Relaxed structures: HfTe2

Hydrostatic pressure was applied to HfTe2. The atoms and the lattice relaxed at each pressure.

HfTe2 (P-3m1), at 0.5 GPa, relaxed in r2SCAN+D3(BJ) (our DFT code):
{"group": "P-3m1", "cell": {"a": 3.957, "c": 6.686}, "sites": [["Hf", "1a", 0, 0, 0], ["Te", "2d", "1/3", "2/3", 0.2612]]}

HfTe2 (P-3m1), at 0.5 GPa, relaxed in rVV10 (VASP):
{"group": "P-3m1", "cell": {"a": 4.003, "c": 6.704}, "sites": [["Hf", "1a", 0, 0, 0], ["Te", "2d", "1/3", "2/3", 0.2655]]}

HfTe2 (P-3m1), at 0.5 GPa, relaxed in LDA (our DFT code):
{"group": "P-3m1", "cell": {"a": 3.822, "c": 6.461}, "sites": [["Hf", "1a", 0, 0, 0], ["Te", "2d", "1/3", "2/3", 0.2749]]}

HfTe2 (P-3m1), at 0.5 GPa, relaxed in HSE06+D3(BJ) (our DFT code):
{"group": "P-3m1", "cell": {"a": 3.87, "c": 6.399}, "sites": [["Hf", "1a", 0, 0, 0], ["Te", "2d", "1/3", "2/3", 0.276]]}

HfTe2 (P-3m1), at 0.5 GPa, relaxed in rev-vdW-DF2 (CP2K):
{"group": "P-3m1", "cell": {"a": 3.961, "c": 6.705}, "sites": [["Hf", "1a", 0, 0, 0], ["Te", "2d", "1/3", "2/3", 0.2641]]}

HfTe2 (P-3m1), at 1 GPa, relaxed in r2SCAN+D3(BJ) (our DFT code):
{"group": "P-3m1", "cell": {"a": 3.943, "c": 6.617}, "sites": [["Hf", "1a", 0, 0, 0], ["Te", "2d", "1/3", "2/3", 0.2642]]}

HfTe2 (P-3m1), at 1 GPa, relaxed in rVV10 (VASP):
{"group": "P-3m1", "cell": {"a": 3.987, "c": 6.658}, "sites": [["Hf", "1a", 0, 0, 0], ["Te", "2d", "1/3", "2/3", 0.2678]]}

HfTe2 (P-3m1), at 1 GPa, relaxed in LDA (our DFT code):
{"group": "P-3m1", "cell": {"a": 3.808, "c": 6.428}, "sites": [["Hf", "1a", 0, 0, 0], ["Te", "2d", "1/3", "2/3", 0.2767]]}

HfTe2 (P-3m1), at 1 GPa, relaxed in HSE06+D3(BJ) (our DFT code):
{"group": "P-3m1", "cell": {"a": 3.856, "c": 6.364}, "sites": [["Hf", "1a", 0, 0, 0], ["Te", "2d", "1/3", "2/3", 0.2778]]}

HfTe2 (P-3m1), at 1 GPa, relaxed in rev-vdW-DF2 (CP2K):
{"group": "P-3m1", "cell": {"a": 3.948, "c": 6.649}, "sites": [["Hf", "1a", 0, 0, 0], ["Te", "2d", "1/3", "2/3", 0.2665]]}

HfTe2 (P-3m1), at 1.5 GPa, relaxed in r2SCAN+D3(BJ) (our DFT code):
{"group": "P-3m1", "cell": {"a": 3.929, "c": 6.561}, "sites": [["Hf", "1a", 0, 0, 0], ["Te", "2d", "1/3", "2/3", 0.2667]]}

HfTe2 (P-3m1), at 1.5 GPa, relaxed in rVV10 (VASP):
{"group": "P-3m1", "cell": {"a": 3.971, "c": 6.62}, "sites": [["Hf", "1a", 0, 0, 0], ["Te", "2d", "1/3", "2/3", 0.2699]]}

HfTe2 (P-3m1), at 1.5 GPa, relaxed in LDA (our DFT code):
{"group": "P-3m1", "cell": {"a": 3.795, "c": 6.401}, "sites": [["Hf", "1a", 0, 0, 0], ["Te", "2d", "1/3", "2/3", 0.2784]]}

HfTe2 (P-3m1), at 1.5 GPa, relaxed in HSE06+D3(BJ) (our DFT code):
{"group": "P-3m1", "cell": {"a": 3.843, "c": 6.338}, "sites": [["Hf", "1a", 0, 0, 0], ["Te", "2d", "1/3", "2/3", 0.2792]]}

HfTe2 (P-3m1), at 1.5 GPa, relaxed in rev-vdW-DF2 (CP2K):
{"group": "P-3m1", "cell": {"a": 3.935, "c": 6.603}, "sites": [["Hf", "1a", 0, 0, 0], ["Te", "2d", "1/3", "2/3", 0.2686]]}
